Relaxed structures: InGaSeTe

In a sheet of InGaSeTe, a fraction x of the Se atoms was replaced by S. Every composition used one cell of 12 atoms with 3 of these sites, and the atoms and the in-plane lattice relaxed.

A sheet of In3Ga3Se2STe3, relaxed in PBEsol:
12
Lattice="0 6.8915 0 -5.9682 -3.4458 0 0 0 18.1568" pbc="T T F"
Se -3.979 0 6.477
Se -1.989 3.446 6.477
S 0 0 6.574
Ga -4.037 -2.331 7.527
Ga -1.932 1.115 7.527
Ga 0 4.661 7.527
In -4.009 -2.315 10.129
In -1.959 1.131 10.129
In 0 4.63 10.129
Te -3.979 0 11.651
Te 0 0 11.736
Te -1.989 3.446 11.651

A sheet of In3Ga3SeS2Te3, relaxed in PBEsol:
12
Lattice="0 6.8419 0 -5.9253 -3.421 0 0 0 18.1176" pbc="T T F"
Se -3.95 0 6.456
S 0 0 6.553
S -1.975 3.421 6.553
Ga -1.917 1.174 7.493
Ga -3.95 4.494 7.493
Ga -0.058 4.595 7.493
In -1.942 1.159 10.095
In -3.95 4.523 10.095
In -0.033 4.58 10.095
Te -3.95 0 11.599
Te 0 0 11.692
Te -1.975 3.421 11.692

A sheet of InGaSTe, relaxed in PBEsol:
12
Lattice="0 6.7852 0 -5.8761 -3.3926 0 0 0 18.0785" pbc="T T F"
S -3.917 0 6.531
S 0 0 6.531
S -1.959 3.393 6.531
Ga -3.917 -2.262 7.453
Ga -1.959 1.131 7.453
Ga 0 4.523 7.453
In -3.917 -2.262 10.058
In -1.959 1.131 10.058
In 0 4.523 10.058
Te -3.917 0 11.652
Te 0 0 11.652
Te -1.959 3.393 11.652
